MgCd2SnS4 (P3m1)

MgCd2SnS4 was derived from MgCd2ZnS4 (P3m1; itself made from ZnS by substitution) by replacing Zn by Sn.

How was it computed?
Structure relaxed by r2SCAN in the program VASP. Relaxed separately: PBEsol (VASP) and the machine-learned potential PET-OMat-S.

Computing times, on virtual CPUs of a shared server
Method | k-points | One run
r2SCAN (VASP) | 11×11×3 | 4 min on 4 CPUs
PBEsol (VASP) | 11×11×3 | 3.6 min on 1 CPU
PET-OMat-S | n/a | under 1 s on 1 CPU
One run is the wall time to compute the 8-atom cell from scratch, at fixed geometry with those k-points, plus any analysis of its bands, orbitals and charges, which differs between methods.

A machine-learned potential finds that this structure, once disturbed, distorts and gains at least 30 meV per atom. The formation energy's elemental references include the S8 molecule.

What does the calculation predict?
Method | Band gap (eV) | Formation energy (eV/atom) | Volume per atom (Å³) | Harmonic-mean electron mass (m_e)
r2SCAN | 1.27 | −0.821 | 26.56 | 0.795
PBEsol | 1.02 | −0.677 | 26.02 | 0.753
PET-OMat-S | n/a | −0.706 | 27.22 | n/a

In r2SCAN the gap is indirect; the valence edge is mainly S p and Sn s; the conduction edge is mainly Sn p and S p.

What is known of its stability?
At 0 K, PET-OMat-S finds a vibration that is very soft or unstable.

Where are the atoms?
The crystal is trigonal (P3m1). Its primitive cell in POSCAR format:
MgCd2SnS4
1.0
3.5718 2.0622 0
-3.5718 2.0622 0
0 0 14.4249
Mg S Sn Cd
1 4 1 2
Direct
0.3333 0.6667 0.0173
0 0 0.9689
0.6667 0.3333 0.4261
0.3333 0.6667 0.6631
0.3333 0.6667 0.1893
0 0 0.7565
0.6667 0.3333 0.2463
0.3333 0.6667 0.4825

Mg has 4 S at 2.48 Å; Cd has 4 S at 2.52 to 2.60 Å; Sn has 4 S at 2.74 to 3.06 Å.